Relaxed structures: FePtCu2

One point defect at a time was put into FePtCu2: Cu vacancy (next to 8 Cu and 4 Pt); Pt vacancy. The perfect cell has 32 atoms. Its lattice was held, and the atoms relaxed.

A neutral Cu vacancy (next to 8 Cu and 4 Pt) in FePtCu2 (P4mm), 32-atom cell, spin-polarized, relaxed in PBEsol:
{"group": "I4mm", "cell": {"a": 7.565, "c": 13.861}, "sites": [["Cu", "2a", 0, 0, 0.7629], ["Cu", "4b", 0, 0.5, 0.2632], ["Cu", "8c", 0.2492, 0.2492, 0.7626], ["Cu", "8d", 0, 0.2451, 0.3769], ["Cu", "8d", 0, 0.2501, 0.8796], ["Fe", "2a", 0, 0, 0.0015], ["Fe", "2a", 0, 0, 0.5002], ["Fe", "4b", 0, 0.5, 0.0003], ["Fe", "8c", 0.2494, 0.2494, 0.4994], ["Pt", "8d", 0, 0.2481, 0.1314], ["Pt", "8d", 0, 0.2505, 0.6298]]}

A neutral Cu vacancy (next to 8 Cu and 4 Pt) in FePtCu2 (P4mm), 32-atom cell, spin-polarized, relaxed in r2SCAN:
{"group": "I4mm", "cell": {"a": 7.674, "c": 13.844}, "sites": [["Cu", "2a", 0, 0, 0.7631], ["Cu", "4b", 0, 0.5, 0.2633], ["Cu", "8c", 0.2486, 0.2486, 0.7628], ["Cu", "8d", 0, 0.2446, 0.3745], ["Cu", "8d", 0, 0.2502, 0.8776], ["Fe", "2a", 0, 0, 0.0019], ["Fe", "2a", 0, 0, 0.5007], ["Fe", "4b", 0, 0.5, 0.0008], ["Fe", "8c", 0.2497, 0.2497, 0.4997], ["Pt", "8d", 0, 0.2477, 0.1333], ["Pt", "8d", 0, 0.2506, 0.6312]]}

A neutral Pt vacancy in FePtCu2 (P4mm), 32-atom cell, spin-polarized, relaxed in PBEsol:
{"group": "I4mm", "cell": {"a": 7.565, "c": 13.861}, "sites": [["Cu", "2a", 0, 0, 0.3794], ["Cu", "2a", 0, 0, 0.8765], ["Cu", "4b", 0, 0.5, 0.3813], ["Cu", "8c", 0.2499, 0.2499, 0.3792], ["Cu", "8d", 0, 0.2456, 0.2608], ["Cu", "8d", 0, 0.2531, 0.7619], ["Fe", "8d", 0, 0.2414, 0.0018], ["Fe", "8d", 0, 0.2474, 0.5012], ["Pt", "2a", 0, 0, 0.6324], ["Pt", "4b", 0, 0.5, 0.1285], ["Pt", "8c", 0.2424, 0.2424, 0.1291]]}

A neutral Pt vacancy in FePtCu2 (P4mm), 32-atom cell, spin-polarized, relaxed in r2SCAN:
{"group": "I4mm", "cell": {"a": 7.674, "c": 13.844}, "sites": [["Cu", "2a", 0, 0, 0.3791], ["Cu", "2a", 0, 0, 0.8783], ["Cu", "4b", 0, 0.5, 0.3767], ["Cu", "8c", 0.2499, 0.2499, 0.3771], ["Cu", "8d", 0, 0.2434, 0.2606], ["Cu", "8d", 0, 0.2496, 0.7623], ["Fe", "8d", 0, 0.2455, 0.0024], ["Fe", "8d", 0, 0.2518, 0.5011], ["Pt", "2a", 0, 0, 0.6311], ["Pt", "4b", 0, 0.5, 0.1323], ["Pt", "8c", 0.2435, 0.2435, 0.1308]]}
